Computed properties of TiZrSe2Te2 (C2/m)

TiZrSe2Te2 was modelled from HfZrSe2Te2 (C2/m; itself made from HfSe2 by substitution) by replacing Hf by Ti.

The DFT code relaxed the cell in rVV10, with the DFT code's soft PAW datasets, plane waves to 420 eV, Gaussian smearing of 0.1 eV. A copy was also relaxed with the hybrid HSE06+D3(BJ) and r2SCAN+D3(BJ).

Computing times, on virtual CPUs of a shared AMD EPYC server
Method | k-points | One run
rVV10 | 9×6×9 | 67 s on 1 CPU
r2SCAN+D3(BJ) | 9×6×9 | 56 s on 1 CPU
HSE06+D3(BJ) | 7×5×7 | 49 s on 6 CPUs
PBEsol+DMFT (w2dynamics) | 10×6×10 | not given
One run is the wall time to compute the 6-atom cell from scratch, at fixed geometry with those k-points, plus any analysis of its bands, orbitals and charges, which differs between methods. DMFT's k-points and times are for primitive cells, which can have fewer atoms, and one run covers its bands and all the iterations of its loop.

HSE06+D3(BJ): In tests on layered crystals, this functional made a layer's own lattice about 1% too small, and put the layers about 3% too close. HSE06+D3(BJ) tends to make a metal's bands too wide and its moments too large, so a GGA is often nearer to measurement. The density of states is a broadened average over interpolated bands, and can be 20% or more from the value at the Fermi level itself. The geometry comes from the rVV10 functional, which tends to make lattice constants too large, by up to about 3%.

The crystal is monoclinic (C2/m). Its primitive cell in extended XYZ format, in Å:
6
Lattice="0 3.8028 0 -2.9362 0 5.9138 7.2293 -1.9014 0.0458" pbc="T T T"
Se 4.909 1.901 1.261
Se -0.616 0 4.699
Zr -1.468 1.901 2.957
Te 3.125 0 4.245
Te 1.168 1.901 1.715
Ti 0 0 0

Formation energy (eV/atom): rVV10 gives −0.957, HSE06+D3(BJ) gives −1.155, r2SCAN+D3(BJ) gives −1.174
Volume per atom (Å³): rVV10 gives 27.18, HSE06+D3(BJ) gives 24.20, r2SCAN+D3(BJ) gives 26.48
Bulk modulus (GPa): r2SCAN+D3(BJ) gives 30
Density of states at E_F (states/eV per atom): rVV10 gives 0.32, HSE06+D3(BJ) gives 0.16, r2SCAN+D3(BJ) gives 0.23
Shear modulus (GPa): r2SCAN+D3(BJ) gives 22

It has no band gap in rVV10. It has none in HSE06+D3(BJ) either. Dynamical mean-field theory (PBEsol+DMFT in w2dynamics; U = 3.7 eV and J = 0.57 eV on Ti d; a static U of 3 eV on Se p and 2 eV on Te p) describes the paramagnet at 600 K. Such results depend on U and J, and some true Mott insulators stay metals. The paramagnet is a Fermi liquid. It has a mass enhancement of 1.1 and no large unscreened d moment.